Relaxed structures: NbNBr

A second layer was laid on a sheet of NbNBr, in different stackings. The atoms and the in-plane lattice relaxed, and the threefold axis kept the layers from sliding.

A sheet of NbNBr, relaxed in PBE+D3(BJ) (VASP):
3
Lattice="3.2915 0 0 -1.6458 2.8506 0 0 0 15.6958" pbc="T T F"
Br 0 0 6.473
Nb 0 1.9 8.514
N 1.646 0.95 9.227

A sheet of NbNBr, two layers, parallel, Br over N, relaxed in PBE+D3(BJ) (VASP):
6
Lattice="3.2953 0 0 -1.6477 2.8539 0 0 0 22.2074" pbc="T T F"
Br 0 1.903 6.794
Nb 1.648 0.951 8.83
N 0 0 9.532
Br 0 0 12.684
Nb 0 1.903 14.703
N 1.648 0.951 15.406

A sheet of NbNBr, two layers, parallel, Br over Nb, relaxed in PBE+D3(BJ) (VASP):
6
Lattice="3.2982 0 0 -1.6491 2.8563 0 0 0 21.5074" pbc="T T F"
Br 0 1.904 6.562
Nb 1.649 0.952 8.601
N 0 0 9.289
Br 1.649 0.952 12.214
Nb 0 0 14.238
N 0 1.904 14.946

A sheet of NbNBr, two layers, turned 180°, Br over Br, relaxed in PBE+D3(BJ) (VASP):
6
Lattice="3.3045 0 0 -1.6523 2.8618 0 0 0 21.5074" pbc="T T F"
Br 0 1.908 6.628
Nb 1.652 0.954 8.664
N 0 0 9.343
Br 0 1.908 12.171
Nb 0 0 14.175
N 1.652 0.954 14.869

A sheet of NbNBr, two layers, turned 180°, Br over N, relaxed in PBE+D3(BJ) (VASP):
6
Lattice="3.2944 0 0 -1.6472 2.8531 0 0 0 22.2074" pbc="T T F"
Br 0 1.902 6.787
Nb 1.647 0.951 8.828
N 0 0 9.526
Br 0 0 12.687
Nb 1.647 0.951 14.709
N 0 1.902 15.414
